Relaxed structures: FeNi2ZnAl2

In FeNi2ZnAl2, a fraction x of the Zn atoms was replaced by Li. Every composition used one cell of 12 atoms with 2 of these sites, and the atoms and the lattice relaxed.

Fe2Ni4LiZnAl4 (Pm), spin-polarized, relaxed in PBE (VASP):
{"group": "Pm", "cell": {"a": 6.357, "b": 2.914, "c": 8.091, "beta": 107.69}, "sites": [["Al", "1b", 0.0029, 0.5, 0.2495], ["Al", "1b", 0.3374, 0.5, 0.5817], ["Al", "1b", 0.3383, 0.5, 0.0871], ["Al", "1b", 0.9944, 0.5, 0.7519], ["Fe", "1a", 0.3276, 0, 0.3316], ["Fe", "1a", 0.6677, 0, 0.6674], ["Li", "1b", 0.6643, 0.5, 0.9186], ["Ni", "1a", 0.0022, 0, 0.0002], ["Ni", "1a", 0.0028, 0, 0.503], ["Ni", "1a", 0.3269, 0, 0.8326], ["Ni", "1a", 0.6712, 0, 0.164], ["Zn", "1b", 0.6642, 0.5, 0.4125]]}
